Relaxed structures: PdZnAl6

A uniaxial stress strained PdZnAl6 along [100]. Positive strain is tensile. Indices refer to the conventional cell of the ordered crystal (Pmmm). On the tetragonal axes of the simpler crystal in which Zn and Pd aren't told apart, [100] is of the type <100>. The atoms and the rest of the lattice relaxed, so that the only stress is the imposed one.

PdZnAl6 (Pmmm), -1% uniaxial strain along [100], relaxed in PBEsol (VASP):
{"group": "Pmmm", "cell": {"a": 2.832, "b": 5.617, "c": 7.736}, "sites": [["Al", "1c", 0, 0, 0.5], ["Al", "1g", 0, 0.5, 0.5], ["Al", "4v", 0.5, 0.2466, 0.2331], ["Pd", "1a", 0, 0, 0], ["Zn", "1e", 0, 0.5, 0]]}

PdZnAl6 (Pmmm), -2% uniaxial strain along [100], relaxed in PBEsol (VASP):
{"group": "Pmmm", "cell": {"a": 2.803, "b": 5.64, "c": 7.76}, "sites": [["Al", "1c", 0, 0, 0.5], ["Al", "1g", 0, 0.5, 0.5], ["Al", "4v", 0.5, 0.2465, 0.2328], ["Pd", "1a", 0, 0, 0], ["Zn", "1e", 0, 0.5, 0]]}

PdZnAl6 (Pmmm), -3% uniaxial strain along [100], relaxed in PBEsol (VASP):
{"group": "Pmmm", "cell": {"a": 2.775, "b": 5.657, "c": 7.775}, "sites": [["Al", "1c", 0, 0, 0.5], ["Al", "1g", 0, 0.5, 0.5], ["Al", "4v", 0.5, 0.2465, 0.2329], ["Pd", "1a", 0, 0, 0], ["Zn", "1e", 0, 0.5, 0]]}

PdZnAl6 (Pmmm), -3% uniaxial strain along [100], other dimensions held, relaxed in PBEsol (VASP):
{"group": "Pmmm", "cell": {"a": 2.775, "b": 5.596, "c": 7.704}, "sites": [["Al", "1c", 0, 0, 0.5], ["Al", "1g", 0, 0.5, 0.5], ["Al", "4v", 0.5, 0.2471, 0.2338], ["Pd", "1a", 0, 0, 0], ["Zn", "1e", 0, 0.5, 0]]}
